Relaxed structures: Sr2IrPt3Ga4

One point defect at a time was put into Sr2IrPt3Ga4: Ga vacancy (site 3 of 3); Ga-on-Pt antisite (4-fold site). The perfect cell has 30 atoms. Its lattice was held, and the atoms relaxed.

Sr2IrPt3Ga4 (P-4m2), relaxed in r2SCAN:
{"group": "P-4m2", "cell": {"a": 4.321, "c": 10.405}, "sites": [["Ga", "1c", 0.5, 0.5, 0.5], ["Ga", "1d", 0, 0, 0.5], ["Ga", "2g", 0, 0.5, 0.8757], ["Ir", "1a", 0, 0, 0], ["Pt", "1b", 0.5, 0.5, 0], ["Pt", "2g", 0, 0.5, 0.6304], ["Sr", "2g", 0, 0.5, 0.245]]}

Sr2IrPt3Ga4 (started in P-4m2), relaxed in PBEsol (doubtful: it relaxed to a cell whose proportions differ from the given one's by over 8%):
{"group": "C222", "cell": {"a": 6.055, "b": 6.055, "c": 10.41}, "sites": [["Ga", "2c", 0, 0.5, 0.5], ["Ga", "2d", 0, 0, 0.5], ["Ga", "4k", 0.25, 0.25, 0.1259], ["Ir", "2a", 0, 0, 0], ["Pt", "2b", 0, 0.5, 0], ["Pt", "4k", 0.25, 0.25, 0.3689], ["Sr", "4k", 0.25, 0.25, 0.7554]]}

A neutral Ga vacancy (site 3 of 3) in Sr2IrPt3Ga4 (P-4m2), 30-atom cell, relaxed in r2SCAN:
29
Lattice="4.3214 -4.3214 0 -4.3214 -8.6428 0 0 0 -10.4054" pbc="T T T"
Ir 0.019 -12.836 -10.379
Ir -0.019 -8.771 -10.379
Ga -2.161 -4.34 -9.152
Ga 2.161 -4.303 -9.152
Ga -2.161 -8.643 -9.092
Sr -0.009 -6.494 -7.978
Sr 0.009 -2.149 -7.978
Sr 0 -10.804 -7.751
Pt 2.125 -4.359 -6.584
Pt -2.125 -4.284 -6.584
Pt -2.161 -8.643 -6.526
Ga 0.033 -8.5 -5.221
Ga 2.161 -6.482 -5.168
Ga -2.023 -6.448 -5.232
Ga 0 -4.321 -5.169
Ga 2.023 -2.195 -5.232
Ga -0.033 -0.143 -5.221
Pt 0 -10.804 -4.236
Pt 0.038 -6.435 -3.73
Pt -0.038 -2.208 -3.73
Sr 2.038 -8.747 -2.462
Sr -2.161 -8.643 -2.542
Sr 2.283 -4.217 -2.462
Ga -0.1 -6.551 -1.159
Ga 0.1 -2.092 -1.159
Pt -1.924 -10.777 -0.014
Pt -2.398 -6.508 -0.014
Pt 2.161 -6.482 -0.029
Ir 0 -4.321 -0.03

A neutral Ga vacancy (site 3 of 3) in Sr2IrPt3Ga4 (P-4m2), 30-atom cell, relaxed in PBEsol (doubtful: it relaxed to a cell whose proportions differ from the given one's by over 8%):
29
Lattice="4.2812 -4.2812 0 -4.2822 -8.5634 0 0 0 -10.4099" pbc="T T T"
Ir 0.014 -12.709 -10.4
Ir -0.015 -8.698 -10.4
Ga -2.141 -8.563 -9.097
Ga -2.141 -4.3 -9.139
Ga 2.14 -4.263 -9.139
Sr -0.014 -6.44 -7.983
Sr 0.013 -2.123 -7.983
Sr -0.001 -10.704 -7.772
Pt 2.11 -4.314 -6.595
Pt -2.111 -4.249 -6.595
Pt -2.141 -8.563 -6.545
Ga 0.028 -8.442 -5.217
Ga -2.025 -6.393 -5.228
Ga 2.14 -6.422 -5.172
Ga 0 -4.282 -5.174
Ga 2.025 -2.171 -5.228
Ga -0.028 -0.121 -5.217
Pt -0.001 -10.704 -4.156
Pt 0.033 -6.381 -3.73
Pt -0.033 -2.183 -3.73
Sr 2.032 -8.654 -2.46
Sr -2.141 -8.563 -2.533
Sr 2.249 -4.191 -2.46
Ga -0.102 -6.491 -1.176
Ga 0.101 -2.072 -1.176
Pt -1.9 -10.683 -0.031
Pt -2.383 -6.444 -0.031
Pt 2.14 -6.422 -0.028
Ir 0 -4.282 -0.03

A neutral Ga-on-Pt antisite (4-fold site) in Sr2IrPt3Ga4 (P-4m2), 30-atom cell, relaxed in r2SCAN:
{"group": "C222", "cell": {"a": 6.111, "b": 18.334, "c": 10.405}, "sites": [["Ga", "2a", 0, 0, 0], ["Ga", "2c", 0, 0.5, 0.5], ["Ga", "2d", 0, 0, 0.5], ["Ga", "4h", 0, 0.1694, 0.5], ["Ga", "4h", 0, 0.3304, 0.5], ["Ga", "4k", 0.25, 0.25, 0.1181], ["Ga", "8l", 0.2498, 0.4183, 0.8696], ["Ir", "2b", 0, 0.5, 0], ["Ir", "4g", 0, 0.164, 0], ["Pt", "4g", 0, 0.3377, 0], ["Pt", "4k", 0.25, 0.25, 0.3643], ["Pt", "8l", 0.2492, 0.4151, 0.6258], ["Sr", "4k", 0.25, 0.25, 0.7597], ["Sr", "8l", 0.25, 0.4157, 0.2484]]}

A neutral Ga-on-Pt antisite (4-fold site) in Sr2IrPt3Ga4 (P-4m2), 30-atom cell, relaxed in PBEsol (doubtful: it relaxed to a cell whose proportions differ from the given one's by over 8%):
{"group": "C222", "cell": {"a": 6.055, "b": 18.166, "c": 10.41}, "sites": [["Ga", "2a", 0, 0, 0], ["Ga", "2c", 0, 0.5, 0.5], ["Ga", "2d", 0, 0, 0.5], ["Ga", "4h", 0, 0.1694, 0.5], ["Ga", "4h", 0, 0.3304, 0.5], ["Ga", "4k", 0.25, 0.25, 0.1195], ["Ga", "8l", 0.2493, 0.4183, 0.8681], ["Ir", "2b", 0, 0.5, 0], ["Ir", "4g", 0, 0.1637, 0], ["Pt", "4g", 0, 0.3377, 0], ["Pt", "4k", 0.25, 0.25, 0.3634], ["Pt", "8l", 0.2493, 0.4151, 0.6268], ["Sr", "4k", 0.25, 0.25, 0.76], ["Sr", "8l", 0.2499, 0.4157, 0.2484]]}
